Relaxed structures from a DFT study of Ce on Hf's site in HfO2 (Pca21)

They can include metastable forms and reference structures, such as a clean host or a free molecule. Learned potentials proposed many of the starting structures, and made any amorphous part.

A periodic cell (CeHf63O128, charge -2, atomic moments summing to 1.6 μB), relaxed in r2SCAN:
192
Lattice="0 10.0601 10.1175 0 10.0601 -10.1175 -10.4923 10.0601 0" pbc="T T T"
O -6.462 15.281 -8.853
O -3.865 14.894 -8.845
O -1.345 10.118 -8.741
O -9.028 19.866 -8.747
O -1.893 12.852 -8.37
O -7.144 17.931 -8.292
Hf -0.164 8.873 -7.554
Hf -2.809 11.201 -7.578
Hf -5.412 13.919 -7.591
Hf -8.033 16.262 -7.587
O -1.405 10.262 -6.276
O -4.037 14.906 -6.318
O -6.656 15.273 -6.325
O -9.268 19.894 -6.257
O -0.707 7.891 -5.753
O -3.323 12.234 -5.766
O -5.939 12.918 -5.78
O -8.562 17.258 -5.766
O -3.328 17.273 -5.754
O -5.952 17.939 -5.763
O -0.712 12.947 -5.703
O -8.489 22.227 -5.593
Hf -5.067 11.242 -5.05
Hf -7.684 13.909 -5.058
Hf -10.305 16.269 -5.075
Hf -10.308 21.315 -5.055
Hf -2.444 8.892 -5.037
Hf -2.44 13.915 -5.044
Hf -5.068 16.268 -5.045
Hf -7.697 18.946 -5.029
O -1.232 5.251 -3.835
O -3.824 9.881 -3.79
O -6.442 10.242 -3.794
O -1.196 10.257 -3.774
O -9.06 14.932 -3.827
O -3.831 14.911 -3.788
O -6.448 15.286 -3.792
O -1.206 15.281 -3.788
O -9.074 19.923 -3.755
O -3.794 19.971 -3.768
O -6.441 20.312 -3.775
O -9.076 24.97 -3.776
O -7.13 12.912 -3.28
O -1.907 17.927 -3.258
O -1.924 7.907 -3.224
O -4.533 12.234 -3.242
O -1.933 12.934 -3.212
O -9.796 17.266 -3.249
O -4.541 17.279 -3.24
O -7.168 17.95 -3.226
O -9.805 22.287 -3.2
O -7.163 23.004 -3.2
Hf -0.205 3.887 -2.623
Hf -2.804 6.217 -2.529
Hf -5.418 8.896 -2.51
Hf -0.166 8.893 -2.512
Hf -8.04 11.233 -2.532
Hf -2.786 11.234 -2.517
Hf -5.413 13.916 -2.527
Hf -0.175 13.92 -2.516
Hf -8.054 16.268 -2.527
Hf -2.791 16.266 -2.527
Hf -5.41 18.962 -2.504
Hf -8.048 21.306 -2.523
O -1.39 5.3 -1.278
O -4.027 9.874 -1.262
O -6.624 10.284 -1.259
O -1.412 10.255 -1.254
O -9.309 14.897 -1.29
O -4.036 14.902 -1.268
O -6.661 15.296 -1.269
O -1.418 15.278 -1.267
O -9.287 19.936 -1.25
O -1.533 20.175 -1.303
O -6.687 20.309 -1.255
O -9.286 24.961 -1.257
O -4.09 19.947 -1.243
O -1.015 2.845 -1.127
O -8.469 12.329 -0.831
O -3.338 7.218 -0.713
O -5.958 7.897 -0.717
O -0.697 7.907 -0.686
O -3.318 12.224 -0.711
O -0.702 12.924 -0.705
O -5.903 12.958 -0.698
O -3.341 17.248 -0.722
O -8.586 17.26 -0.718
O -5.959 17.949 -0.703
O -0.701 17.929 -0.691
O -8.575 22.293 -0.704
O -3.388 22.307 -0.686
O -5.961 22.992 -0.707
O -8.557 27.299 -0.676
Hf -2.405 3.896 0.007
Hf -5.079 6.211 0.008
Hf -7.712 8.917 0.009
Hf -2.444 8.888 0.015
Hf -5.075 11.24 0.005
Hf -7.683 13.946 -0.001
Hf -2.452 13.916 0
Hf -10.334 16.242 0.003
Hf -5.077 16.259 0.003
Hf -7.711 18.944 0.006
Hf -2.481 18.917 0.032
Hf -10.321 21.295 0.006
Hf -5.093 21.301 0.015
Hf -7.696 23.981 0.002
Hf -10.318 26.323 0.021
Ce -10.413 11.423 0.119
O -1.207 15.252 1.249
O -1.297 5.326 1.287
O -3.834 9.877 1.267
O -6.441 10.243 1.273
O -1.208 10.261 1.271
O -9.058 14.94 1.274
O -3.835 14.897 1.258
O -6.444 15.285 1.274
O -9.088 19.928 1.264
O -3.889 19.908 1.273
O -6.484 20.307 1.274
O -9.072 24.953 1.266
O -4.543 7.208 1.811
O -1.943 7.926 1.844
O -4.545 12.232 1.81
O -7.174 12.91 1.808
O -1.924 12.914 1.809
O -9.795 17.265 1.834
O -4.548 17.263 1.811
O -7.172 17.948 1.817
O -1.904 17.868 1.819
O -9.782 22.291 1.804
O -4.549 22.275 1.841
O -7.16 22.978 1.809
O -9.792 27.296 1.844
O -9.745 12.196 2.247
Hf -0.18 3.889 2.52
Hf -2.811 6.213 2.541
Hf -5.42 8.885 2.542
Hf -0.181 8.884 2.538
Hf -2.799 11.229 2.532
Hf -5.433 13.903 2.533
Hf -0.165 13.915 2.518
Hf -2.806 16.249 2.532
Hf -5.432 18.948 2.532
Hf -8.045 21.292 2.528
Hf -8.018 11.215 2.61
Hf -8.041 16.271 2.556
O -1.42 5.227 3.802
O -4.032 9.866 3.808
O -6.63 10.229 3.827
O -1.418 10.256 3.804
O -9.263 14.899 3.815
O -4.056 14.907 3.784
O -6.654 15.28 3.801
O -1.404 15.291 3.765
O -9.285 19.937 3.784
O -4.039 19.924 3.804
O -6.66 20.312 3.799
O -9.281 24.96 3.783
O -3.351 12.246 4.298
O -5.948 12.915 4.344
O -0.701 12.925 4.296
O -5.955 17.948 4.342
O -8.566 22.3 4.318
O -0.698 7.891 4.35
O -8.574 17.268 4.361
O -3.326 17.262 4.352
Hf -2.467 13.927 5.003
Hf -2.437 8.895 5.091
Hf -5.054 11.235 5.081
Hf -7.692 13.922 5.09
Hf -10.319 16.264 5.075
Hf -5.077 16.267 5.064
Hf -7.7 18.957 5.071
Hf -10.323 21.303 5.057
O -1.17 10.25 6.335
O -3.833 14.914 6.311
O -6.452 15.287 6.331
O -9.073 19.954 6.294
O -1.936 12.898 6.681
O -9.761 22.331 6.813
O -4.544 12.251 6.878
O -9.786 17.267 6.888
O -4.545 17.277 6.871
O -7.165 17.955 6.879
Hf -0.167 8.901 7.633
Hf -2.763 11.303 7.64
Hf -5.413 13.927 7.604
Hf -8.049 16.282 7.613
O -4.025 14.923 8.848
O -9.177 19.846 8.805
O -6.654 15.29 8.857

A periodic cell (CeHf63O128, charge -1, atomic moments summing to 0.9 μB), relaxed in r2SCAN:
192
Lattice="0 10.0601 10.1175 0 10.0601 -10.1175 -10.4923 10.0601 0" pbc="T T T"
O -6.449 15.273 -8.852
O -3.839 14.911 -8.84
O -9.025 19.862 -8.751
O -1.339 10.117 -8.745
O -1.853 12.858 -8.379
O -7.139 17.921 -8.3
Hf -2.799 11.208 -7.585
Hf -5.412 13.916 -7.585
Hf -8.036 16.261 -7.584
Hf -0.17 8.859 -7.548
O -1.41 10.26 -6.279
O -4.039 14.904 -6.317
O -6.656 15.274 -6.324
O -9.284 19.918 -6.271
O -0.71 7.884 -5.753
O -3.321 12.236 -5.779
O -5.942 12.914 -5.787
O -8.57 17.264 -5.773
O -3.331 17.267 -5.775
O -5.953 17.944 -5.763
O -0.705 12.941 -5.731
O -8.52 22.252 -5.651
Hf -5.067 11.237 -5.054
Hf -7.685 13.912 -5.056
Hf -10.309 16.262 -5.063
Hf -2.45 8.891 -5.041
Hf -2.453 13.913 -5.037
Hf -5.074 16.268 -5.049
Hf -7.703 18.947 -5.036
Hf -10.314 21.302 -5.04
O -1.221 5.238 -3.819
O -3.827 9.881 -3.792
O -6.445 10.243 -3.797
O -1.201 10.254 -3.773
O -9.065 14.917 -3.81
O -3.83 14.907 -3.79
O -6.45 15.284 -3.792
O -1.204 15.274 -3.789
O -9.078 19.929 -3.766
O -3.829 19.93 -3.79
O -6.453 20.313 -3.783
O -9.072 24.969 -3.779
O -4.53 12.238 -3.25
O -7.132 12.908 -3.281
O -1.905 17.92 -3.273
O -1.923 7.909 -3.229
O -1.925 12.926 -3.227
O -9.793 17.267 -3.249
O -4.542 17.266 -3.241
O -7.17 17.953 -3.235
O -9.798 22.29 -3.212
O -7.163 22.996 -3.212
Hf -0.182 3.896 -2.569
Hf -2.809 6.23 -2.536
Hf -5.418 8.899 -2.516
Hf -0.165 8.893 -2.512
Hf -8.029 11.229 -2.535
Hf -2.788 11.234 -2.516
Hf -5.412 13.915 -2.523
Hf -0.171 13.92 -2.514
Hf -8.049 16.267 -2.522
Hf -2.792 16.261 -2.527
Hf -5.424 18.948 -2.515
Hf -8.045 21.301 -2.518
O -1.427 5.35 -1.281
O -4.029 9.877 -1.263
O -6.621 10.282 -1.258
O -1.411 10.259 -1.256
O -9.291 14.941 -1.286
O -4.03 14.901 -1.267
O -6.655 15.292 -1.268
O -1.415 15.278 -1.263
O -9.287 19.943 -1.254
O -4.088 19.945 -1.257
O -1.535 20.18 -1.326
O -6.679 20.309 -1.258
O -9.284 24.958 -1.257
O -0.791 3.069 -0.838
O -8.461 12.32 -0.822
O -3.348 7.227 -0.717
O -5.96 7.895 -0.724
O -0.693 7.923 -0.689
O -3.314 12.225 -0.708
O -0.701 12.922 -0.707
O -5.895 12.954 -0.699
O -3.339 17.249 -0.726
O -8.582 17.276 -0.717
O -5.956 17.946 -0.706
O -0.696 17.934 -0.7
O -8.569 22.294 -0.702
O -3.32 22.296 -0.717
O -5.943 22.984 -0.711
O -8.554 27.288 -0.671
Hf -2.463 3.911 -0.026
Hf -5.083 6.222 0.012
Hf -7.7 8.901 0.005
Hf -2.448 8.895 0.008
Hf -5.072 11.242 0.01
Hf -7.673 13.938 0.001
Hf -2.447 13.913 0.007
Hf -10.333 16.269 -0.005
Hf -5.075 16.258 0.004
Hf -2.48 18.91 0.03
Hf -7.703 18.95 0.008
Hf -10.321 21.297 0.01
Hf -5.079 21.296 0.01
Hf -7.692 23.978 0.008
Hf -10.317 26.32 0.022
Ce -10.397 11.316 0.05
O -1.231 5.227 1.263
O -3.827 9.874 1.268
O -6.441 10.24 1.273
O -1.206 10.252 1.271
O -9.088 14.894 1.261
O -3.837 14.892 1.264
O -1.203 15.248 1.261
O -6.454 15.29 1.275
O -9.081 19.929 1.266
O -3.878 19.913 1.267
O -6.467 20.313 1.27
O -9.069 24.949 1.271
O -4.535 7.207 1.814
O -1.922 7.893 1.818
O -4.536 12.228 1.828
O -7.147 12.907 1.803
O -1.919 12.909 1.819
O -9.791 17.255 1.82
O -4.544 17.26 1.811
O -7.172 17.948 1.82
O -1.905 17.863 1.815
O -9.785 22.288 1.817
O -4.521 22.296 1.814
O -7.155 22.973 1.813
O -9.792 27.294 1.843
O -9.717 12.269 2.1
Hf -2.799 6.212 2.539
Hf -5.421 8.882 2.539
Hf -0.171 8.886 2.531
Hf -2.795 11.229 2.539
Hf -5.427 13.907 2.535
Hf -0.169 13.91 2.536
Hf -2.802 16.239 2.542
Hf -8.048 16.26 2.538
Hf -5.429 18.943 2.532
Hf -8.043 21.292 2.534
Hf -0.188 3.884 2.575
Hf -8.023 11.226 2.589
O -1.424 5.221 3.803
O -4.035 9.867 3.799
O -6.644 10.233 3.817
O -1.413 10.243 3.795
O -9.281 14.906 3.814
O -4.048 14.894 3.8
O -6.664 15.275 3.799
O -1.413 15.273 3.786
O -9.285 19.935 3.783
O -4.038 19.929 3.796
O -6.661 20.308 3.797
O -9.282 24.958 3.793
O -0.701 7.884 4.338
O -3.33 12.227 4.344
O -5.948 12.913 4.345
O -0.705 12.919 4.34
O -8.574 17.265 4.347
O -5.954 17.944 4.34
O -8.571 22.296 4.337
O -3.327 17.259 4.354
Hf -2.441 8.885 5.07
Hf -5.072 11.228 5.067
Hf -7.691 13.918 5.089
Hf -2.457 13.913 5.057
Hf -10.317 16.274 5.083
Hf -5.078 16.265 5.063
Hf -7.699 18.949 5.066
Hf -10.318 21.294 5.066
O -1.2 10.248 6.318
O -3.836 14.906 6.325
O -6.451 15.284 6.331
O -9.08 19.95 6.29
O -1.927 12.915 6.833
O -4.552 12.235 6.87
O -9.784 17.263 6.885
O -4.552 17.279 6.864
O -7.169 17.954 6.877
O -9.788 22.306 6.871
Hf -0.173 8.887 7.613
Hf -2.809 11.236 7.587
Hf -5.417 13.922 7.597
Hf -8.04 16.276 7.615
O -9.164 19.82 8.788
O -4.04 14.918 8.858
O -6.654 15.28 8.857

A periodic cell (CeHf31O64, charge +2), relaxed in HSE06:
96
Lattice="10.4923 0 0 5.2462 -10.0601 0 5.2462 0 -10.1175" pbc="T T T"
Hf 15.959 -9.015 -10.074
Hf 18.492 -6.159 -10.116
Hf 10.611 -3.828 -10.086
Hf 15.937 -3.814 -10.101
Hf 13.264 -1.231 -10.088
Hf 8.036 -1.142 -10.105
Ce 10.524 -8.836 -10.029
Hf 13.256 -5.922 -9.948
O 19.696 -9.946 -8.777
O 14.503 -9.843 -8.832
O 17.143 -5.205 -8.83
O 11.856 -5.121 -8.768
O 9.241 -4.838 -8.839
O 14.537 -4.776 -8.822
O 6.663 -0.176 -8.795
O 11.876 -0.193 -8.837
O 8.656 -7.285 -8.412
O 16.453 -7.869 -8.326
O 11.327 -7.757 -8.295
O 13.838 -7.123 -8.263
O 5.953 -2.849 -8.292
O 11.174 -2.823 -8.272
O 8.566 -2.15 -8.298
O 13.812 -2.173 -8.258
Hf 7.688 -3.822 -7.562
Hf 18.168 -8.878 -7.549
Hf 12.978 -8.85 -7.542
Hf 15.58 -6.197 -7.543
Hf 10.298 -6.148 -7.545
Hf 12.923 -3.789 -7.49
Hf 5.088 -1.189 -7.528
Hf 10.292 -1.163 -7.547
O 9.085 -9.85 -6.3
O 14.335 -9.841 -6.281
O 6.464 -5.196 -6.3
O 11.688 -5.196 -6.275
O 9.074 -4.817 -6.309
O 14.33 -4.824 -6.305
O 6.463 -0.157 -6.297
O 11.697 -0.168 -6.312
O 7.145 -7.872 -5.769
O 9.763 -7.191 -5.821
O 7.146 -2.831 -5.757
O 9.765 -2.145 -5.754
O 12.41 -7.876 -5.743
O 15.044 -7.174 -5.736
O 12.386 -2.843 -5.723
O 4.531 -2.163 -5.75
Hf 10.661 -8.856 -5.059
Hf 8.026 -6.189 -5.054
Hf 13.283 -1.157 -5.059
Hf 15.895 -8.875 -5.017
Hf 13.278 -6.183 -5.045
Hf 5.413 -3.85 -5.04
Hf 10.636 -3.82 -5.032
Hf 8.028 -1.153 -5.022
O 9.281 -9.879 -3.81
O 14.522 -9.854 -3.759
O 6.646 -5.217 -3.771
O 11.87 -5.209 -3.77
O 9.254 -4.817 -3.789
O 14.492 -4.808 -3.793
O 6.636 -0.174 -3.771
O 11.89 -0.195 -3.81
O 8.633 -7.209 -3.33
O 11.181 -7.869 -3.242
O 13.827 -7.191 -3.249
O 5.953 -2.884 -3.208
O 11.173 -2.85 -3.211
O 8.572 -2.16 -3.213
O 3.323 -2.148 -3.233
O 6.008 -7.886 -3.141
Hf 7.799 -8.943 -2.643
Hf 5.063 -6.161 -2.563
Hf 10.325 -6.143 -2.602
Hf 12.914 -8.868 -2.532
Hf 7.693 -3.849 -2.512
Hf 12.937 -3.822 -2.522
Hf 5.083 -1.186 -2.521
Hf 10.323 -1.149 -2.497
O 9.143 -9.905 -1.287
O 14.245 -9.907 -1.262
O 3.816 -4.793 -1.258
O 1.308 -0.082 -1.281
O 6.452 -5.261 -1.203
O 11.667 -5.235 -1.24
O 9.116 -4.848 -1.247
O 6.482 -0.241 -1.241
O 8.015 -7.739 -0.812
O 4.509 -7.106 -0.78
O 12.277 -7.841 -0.739
O 9.441 -7.393 -0.743
O 7.181 -2.933 -0.666
O 1.915 -2.834 -0.711
O 4.547 -2.148 -0.689
O 9.807 -2.123 -0.677

A periodic cell (CeHf31O64), relaxed in HSE06:
96
Lattice="10.4923 0 0 5.2462 -10.0601 0 5.2462 0 -10.1175" pbc="T T T"
Hf 15.909 -8.883 -10.109
Ce 10.601 -8.821 -10.069
Hf 13.31 -6.182 -10.113
Hf 15.908 -3.851 -10.108
Hf 8.042 -1.168 -10.113
Hf 13.257 -1.203 -10.103
O 11.89 -5.233 -8.856
O 9.259 -4.844 -8.856
O 14.526 -4.848 -8.851
O 19.706 -9.958 -8.788
O 14.53 -9.873 -8.842
O 17.147 -5.227 -8.843
O 6.68 -0.215 -8.799
O 11.884 -0.2 -8.848
O 8.647 -7.272 -8.39
O 16.466 -7.887 -8.301
O 13.841 -7.212 -8.313
O 5.947 -2.877 -8.291
O 11.195 -2.874 -8.307
O 8.579 -2.178 -8.3
O 13.821 -2.217 -8.299
O 11.259 -7.869 -8.154
Hf 18.182 -8.901 -7.58
Hf 10.311 -6.179 -7.565
Hf 15.571 -6.208 -7.581
Hf 7.697 -3.854 -7.583
Hf 12.939 -3.874 -7.578
Hf 10.322 -1.186 -7.585
Hf 12.978 -8.894 -7.544
Hf 5.076 -1.204 -7.55
O 9.085 -9.871 -6.299
O 14.346 -9.886 -6.306
O 6.465 -5.224 -6.321
O 11.705 -5.228 -6.31
O 9.082 -4.846 -6.324
O 14.333 -4.847 -6.327
O 6.463 -0.2 -6.298
O 11.71 -0.196 -6.325
O 7.168 -7.891 -5.781
O 9.785 -7.198 -5.776
O 15.037 -7.202 -5.778
O 7.162 -2.861 -5.778
O 12.41 -2.868 -5.769
O 4.536 -2.174 -5.762
O 9.786 -2.179 -5.775
O 12.442 -7.923 -5.708
Hf 10.662 -8.889 -5.053
Hf 5.42 -3.86 -5.062
Hf 15.911 -8.891 -5.05
Hf 8.043 -6.211 -5.049
Hf 13.286 -6.206 -5.047
Hf 10.663 -3.854 -5.044
Hf 8.041 -1.179 -5.043
Hf 13.279 -1.174 -5.047
O 9.278 -9.872 -3.784
O 14.524 -9.868 -3.79
O 6.657 -5.212 -3.804
O 11.9 -5.217 -3.787
O 9.276 -4.843 -3.795
O 14.517 -4.826 -3.808
O 6.65 -0.198 -3.781
O 11.896 -0.18 -3.808
O 8.582 -7.2 -3.256
O 8.577 -2.18 -3.254
O 5.951 -7.886 -3.243
O 11.187 -7.894 -3.238
O 13.822 -7.19 -3.249
O 5.946 -2.862 -3.249
O 11.19 -2.857 -3.243
O 3.319 -2.157 -3.235
Hf 5.08 -6.172 -2.567
Hf 7.709 -8.896 -2.533
Hf 12.931 -8.884 -2.535
Hf 10.324 -6.201 -2.526
Hf 7.695 -3.858 -2.531
Hf 12.938 -3.841 -2.524
Hf 5.078 -1.171 -2.518
Hf 10.316 -1.173 -2.515
O 14.258 -9.94 -1.294
O 9.095 -9.85 -1.254
O 6.461 -5.208 -1.276
O 11.709 -5.215 -1.262
O 3.835 -4.787 -1.276
O 9.089 -4.828 -1.268
O 1.274 -0.243 -1.294
O 6.439 -0.184 -1.255
O 7.213 -7.845 -0.76
O 4.514 -7.082 -0.786
O 12.427 -7.893 -0.719
O 9.815 -7.177 -0.71
O 1.92 -2.873 -0.695
O 7.153 -2.871 -0.725
O 4.543 -2.156 -0.707
O 9.788 -2.17 -0.704
Hf 13.264 -6.172 -0.015
Hf 5.404 -3.862 -0.003

A periodic cell (CeHf31O64, charge -1, net moment 1 μB), relaxed in HSE06:
96
Lattice="10.4923 0 0 5.2462 -10.0601 0 5.2462 0 -10.1175" pbc="T T T"
Hf 15.903 -8.878 -10.115
Ce 10.582 -8.812 -10.076
Hf 15.908 -3.85 -10.105
Hf 13.253 -1.201 -10.099
O 11.883 -5.242 -8.865
O 14.526 -4.853 -8.856
O 9.252 -4.839 -8.863
O 11.854 -0.211 -8.858
O 19.643 -9.996 -8.753
O 14.52 -9.868 -8.848
O 17.139 -5.228 -8.843
O 6.697 -0.259 -8.761
O 8.641 -7.263 -8.386
O 16.463 -7.896 -8.296
O 13.84 -7.217 -8.319
O 5.939 -2.886 -8.281
O 11.195 -2.88 -8.305
O 13.826 -2.251 -8.307
O 8.587 -2.189 -8.301
O 11.262 -7.866 -8.038
Hf 18.184 -8.912 -7.594
Hf 10.306 -6.185 -7.562
Hf 15.569 -6.21 -7.592
Hf 7.693 -3.855 -7.59
Hf 12.936 -3.886 -7.585
Hf 5.074 -1.194 -7.559
Hf 10.313 -1.186 -7.599
Hf 12.963 -8.9 -7.544
O 9.092 -9.858 -6.286
O 14.352 -9.887 -6.312
O 6.464 -5.226 -6.326
O 11.707 -5.232 -6.309
O 9.079 -4.84 -6.325
O 14.336 -4.846 -6.334
O 6.462 -0.208 -6.279
O 11.717 -0.2 -6.339
O 7.175 -7.891 -5.785
O 9.792 -7.179 -5.75
O 15.043 -7.196 -5.783
O 7.165 -2.86 -5.779
O 12.415 -2.87 -5.766
O 4.536 -2.171 -5.763
O 9.79 -2.176 -5.778
O 12.466 -7.943 -5.664
Hf 10.666 -8.882 -5.053
Hf 15.916 -8.89 -5.06
Hf 5.422 -3.856 -5.07
Hf 8.042 -6.209 -5.05
Hf 13.288 -6.206 -5.05
Hf 10.663 -3.851 -5.048
Hf 8.043 -1.175 -5.044
Hf 13.282 -1.168 -5.05
O 9.283 -9.87 -3.783
O 14.529 -9.861 -3.801
O 6.662 -5.198 -3.813
O 11.896 -5.216 -3.79
O 9.276 -4.835 -3.798
O 14.511 -4.816 -3.819
O 6.654 -0.197 -3.774
O 11.892 -0.171 -3.832
O 5.947 -7.875 -3.257
O 8.589 -7.195 -3.265
O 13.814 -7.183 -3.259
O 5.94 -2.854 -3.255
O 8.577 -2.183 -3.268
O 11.179 -7.897 -3.225
O 11.182 -2.852 -3.248
O 3.314 -2.145 -3.233
Hf 5.071 -6.163 -2.568
Hf 7.705 -8.891 -2.534
Hf 12.933 -8.882 -2.534
Hf 10.323 -6.197 -2.532
Hf 7.692 -3.852 -2.536
Hf 12.931 -3.828 -2.53
Hf 5.078 -1.161 -2.514
Hf 10.316 -1.162 -2.51
O 14.217 -9.99 -1.329
O 9.106 -9.831 -1.257
O 6.46 -5.189 -1.288
O 11.715 -5.211 -1.271
O 9.091 -4.821 -1.276
O 3.835 -4.712 -1.288
O 1.317 -0.289 -1.333
O 6.427 -0.175 -1.255
O 7.273 -7.813 -0.812
O 4.475 -6.987 -0.827
O 12.439 -7.9 -0.709
O 9.848 -7.151 -0.702
O 1.919 -2.878 -0.682
O 7.148 -2.865 -0.732
O 9.792 -2.175 -0.703
O 4.549 -2.133 -0.696
Hf 8.064 -6.184 -0.01
Hf 13.275 -6.157 -0.033
Hf 5.397 -3.857 -0.012
Hf 2.785 -1.153 -0.002

A periodic cell (CeHf31O64, charge -2, net moment 2 μB), relaxed in HSE06:
96
Lattice="10.4923 0 0 5.2462 -10.0601 0 5.2462 0 -10.1175" pbc="T T T"
Hf 15.9 -8.881 -10.116
Hf 15.916 -3.847 -10.096
Hf 13.266 -1.186 -10.104
Hf 8.028 -1.103 -10.103
Ce 10.679 -8.819 -10.032
O 11.875 -5.257 -8.866
O 9.248 -4.842 -8.865
O 14.513 -4.842 -8.858
O 11.855 -0.22 -8.864
O 19.636 -9.985 -8.764
O 14.546 -9.914 -8.847
O 17.135 -5.251 -8.846
O 6.617 -0.435 -8.698
O 8.622 -7.249 -8.369
O 16.45 -7.915 -8.284
O 13.843 -7.195 -8.31
O 11.195 -2.901 -8.291
O 8.595 -2.208 -8.287
O 13.813 -2.249 -8.305
O 5.903 -2.955 -8.235
O 11.216 -7.894 -7.987
Hf 12.939 -8.937 -7.612
Hf 18.189 -8.919 -7.604
Hf 10.306 -6.183 -7.553
Hf 15.561 -6.213 -7.599
Hf 7.684 -3.86 -7.588
Hf 12.941 -3.897 -7.59
Hf 5.06 -1.208 -7.552
Hf 10.322 -1.201 -7.59
O 9.103 -9.856 -6.292
O 14.37 -9.894 -6.332
O 6.469 -5.238 -6.317
O 11.715 -5.229 -6.307
O 9.082 -4.833 -6.323
O 14.343 -4.842 -6.329
O 6.469 -0.214 -6.259
O 11.738 -0.215 -6.35
O 7.185 -7.9 -5.792
O 15.049 -7.187 -5.78
O 7.173 -2.864 -5.763
O 12.42 -2.873 -5.761
O 9.797 -2.174 -5.757
O 12.463 -7.924 -5.656
O 9.795 -7.164 -5.737
O 4.536 -2.175 -5.731
Hf 10.689 -8.868 -5.062
Hf 15.913 -8.895 -5.095
Hf 8.044 -6.209 -5.055
Hf 5.431 -3.863 -5.063
Hf 8.043 -1.159 -5.053
Hf 13.289 -1.167 -5.053
Hf 13.296 -6.215 -5.046
Hf 10.669 -3.854 -5.043
O 9.287 -9.872 -3.798
O 14.529 -9.851 -3.809
O 6.675 -5.194 -3.802
O 11.901 -5.213 -3.783
O 9.277 -4.823 -3.794
O 14.525 -4.819 -3.804
O 6.659 -0.19 -3.766
O 11.879 -0.177 -3.846
O 5.943 -7.871 -3.317
O 8.611 -7.194 -3.293
O 8.575 -2.167 -3.257
O 11.182 -7.896 -3.208
O 13.813 -7.178 -3.245
O 11.181 -2.853 -3.238
O 5.94 -2.846 -3.246
O 3.308 -2.138 -3.223
Hf 7.703 -8.877 -2.571
Hf 5.089 -6.18 -2.554
Hf 12.941 -8.879 -2.531
Hf 10.322 -6.193 -2.531
Hf 7.693 -3.838 -2.527
Hf 12.933 -3.822 -2.509
Hf 5.075 -1.151 -2.514
Hf 10.318 -1.153 -2.514
O 14.244 -9.973 -1.329
O 9.117 -9.792 -1.272
O 11.718 -5.212 -1.267
O 6.441 -5.146 -1.285
O 9.087 -4.824 -1.274
O 3.835 -4.726 -1.277
O 1.335 -0.279 -1.347
O 6.439 -0.175 -1.253
O 7.227 -7.695 -0.979
O 4.478 -7.023 -0.825
O 12.436 -7.908 -0.698
O 9.846 -7.15 -0.691
O 1.914 -2.869 -0.668
O 7.15 -2.854 -0.717
O 9.798 -2.171 -0.699
O 4.545 -2.119 -0.701
Hf 8.065 -6.192 -0.004
Hf 13.284 -6.169 -0.028
Hf 5.386 -3.839 -0.008

A periodic cell (CeHf31O64, charge +1, net moment 1 μB), relaxed in HSE06:
96
Lattice="10.4923 0 0 5.2462 -10.0601 0 5.2462 0 -10.1175" pbc="T T T"
Ce 10.598 -8.817 -10.07
Hf 15.912 -3.846 -10.1
Hf 13.257 -1.198 -10.112
O 11.925 -5.248 -8.859
O 14.533 -4.901 -8.86
O 9.279 -4.847 -8.855
O 11.865 -0.187 -8.852
O 19.692 -9.954 -8.788
O 14.493 -9.841 -8.834
O 17.178 -5.221 -8.825
O 6.635 -0.259 -8.799
O 8.663 -7.291 -8.395
O 16.386 -7.864 -8.308
O 13.846 -7.286 -8.336
O 5.937 -2.903 -8.269
O 11.192 -2.878 -8.306
O 8.576 -2.158 -8.303
O 13.817 -2.229 -8.317
O 11.351 -7.831 -8.169
Hf 18.172 -8.906 -7.574
Hf 10.315 -6.176 -7.56
Hf 12.938 -3.877 -7.578
Hf 7.72 -3.834 -7.573
Hf 5.044 -1.227 -7.559
Hf 10.323 -1.185 -7.583
Hf 12.918 -9.034 -7.508
Hf 15.64 -6.141 -7.542
O 9.07 -9.87 -6.305
O 14.344 -9.905 -6.29
O 6.481 -5.202 -6.307
O 11.712 -5.234 -6.312
O 9.089 -4.853 -6.326
O 14.336 -4.854 -6.338
O 6.446 -0.221 -6.294
O 11.703 -0.188 -6.325
O 7.159 -7.871 -5.803
O 9.789 -7.204 -5.782
O 15.039 -7.191 -5.784
O 7.169 -2.858 -5.766
O 12.413 -2.868 -5.776
O 4.525 -2.173 -5.761
O 9.789 -2.189 -5.783
O 12.445 -7.94 -5.715
Hf 10.656 -8.887 -5.039
Hf 15.906 -8.881 -5.047
Hf 8.053 -6.21 -5.04
Hf 13.287 -6.219 -5.046
Hf 10.672 -3.855 -5.044
Hf 5.419 -3.841 -5.048
Hf 8.053 -1.194 -5.016
Hf 13.269 -1.173 -5.04
O 9.274 -9.869 -3.785
O 14.53 -9.865 -3.781
O 6.657 -5.207 -3.804
O 11.901 -5.222 -3.783
O 9.281 -4.84 -3.799
O 14.512 -4.822 -3.813
O 6.651 -0.195 -3.782
O 11.895 -0.173 -3.806
O 5.959 -7.876 -3.255
O 8.59 -7.192 -3.251
O 13.825 -7.191 -3.252
O 5.949 -2.852 -3.252
O 11.188 -7.893 -3.233
O 11.197 -2.853 -3.247
O 3.321 -2.154 -3.229
O 8.59 -2.174 -3.246
Hf 5.078 -6.17 -2.579
Hf 7.707 -8.889 -2.534
Hf 12.937 -8.885 -2.535
Hf 10.338 -6.192 -2.531
Hf 7.696 -3.844 -2.549
Hf 12.939 -3.841 -2.525
Hf 5.077 -1.162 -2.522
Hf 10.33 -1.168 -2.509
O 14.266 -9.932 -1.29
O 9.102 -9.843 -1.256
O 6.47 -5.205 -1.286
O 11.711 -5.216 -1.251
O 3.845 -4.781 -1.277
O 9.098 -4.805 -1.289
O 1.28 -0.231 -1.29
O 6.448 -0.186 -1.259
O 7.203 -7.834 -0.77
O 4.515 -7.084 -0.795
O 12.418 -7.889 -0.713
O 9.79 -7.17 -0.697
O 1.92 -2.872 -0.69
O 7.156 -2.872 -0.731
O 9.795 -2.164 -0.696
O 4.545 -2.147 -0.701
Hf 8.041 -6.134 -0.087
Hf 10.657 -8.884 -0.013
Hf 13.272 -6.167 -0.019
Hf 5.407 -3.85 -0.006
Hf 2.794 -1.165 -0.011
